Computed properties of Au2CdGeTe4 (Amm2)

Au2CdGeTe4 was derived from Cu2CdGeTe4 (I-42m) by replacing Cu by Au, then rearranging the Ge and Cd atoms into a pattern of space group Amm2.

Structure relaxed by r2SCAN in the program VASP. Also run on that structure: the hybrid HSE06 (VASP). Relaxed separately: PBEsol (VASP) and the machine-learned potential MACE-MPA-0.

Computing times, on virtual CPUs of a shared Intel Xeon server
Method | k-points | One run
r2SCAN (VASP) | 8×5×5 | not given
r2SCAN (GPAW) | 8×5×5 | 5.4 min on 4 CPUs
PBEsol (VASP) | 8×5×5 | not given
SCAN (VASP) | 8×5×5 | not given
HSE06 (VASP) | 8×6×6 | not given
MACE-MPA-0 | n/a | under 1 s on 1 CPU
One run is the wall time to compute the 8-atom cell from scratch, at fixed geometry with those k-points, plus any analysis of its bands, orbitals and charges, which differs between methods. HSE06 (VASP) takes its exact exchange from every second k-point along each axis.

HSE06 tends to make a metal's bands too wide and its moments too large, so a GGA is often nearer to measurement. The density of states is a broadened average over interpolated bands, and can be 20% or more from the value at the Fermi level itself.

Orthorhombic, Amm2 (No. 38), with a = 4.613 Å, b = 8.954 Å, c = 12.316 Å
Au 4e (1/2, 0.247, 0.2503)
Ge 2a (0, 0, 0.5014)
Cd 2a (0, 0, 0.0029)
Te 2b (1/2, 0, 0.6290), 2b (1/2, 0, 0.1261), 4d (0, 0.239, 0.3701)

Formation energy (eV/atom): r2SCAN gives −0.110, PBEsol gives −0.041, MACE-MPA-0 gives −0.136
Volume per atom (Å³): r2SCAN gives 31.79, PBEsol gives 31.05, MACE-MPA-0 gives 33.33
Bulk modulus (GPa): MACE-MPA-0 gives 36
Density of states at E_F (states/eV per atom): r2SCAN gives 0.39, HSE06 gives 0.28, PBEsol gives 0.41

It has no band gap in r2SCAN, and the states at the Fermi level are mainly Te p and Au d. It has none in HSE06 either.

At 0 K, MACE-MPA-0 finds no imaginary vibration in a supercell of 64 atoms.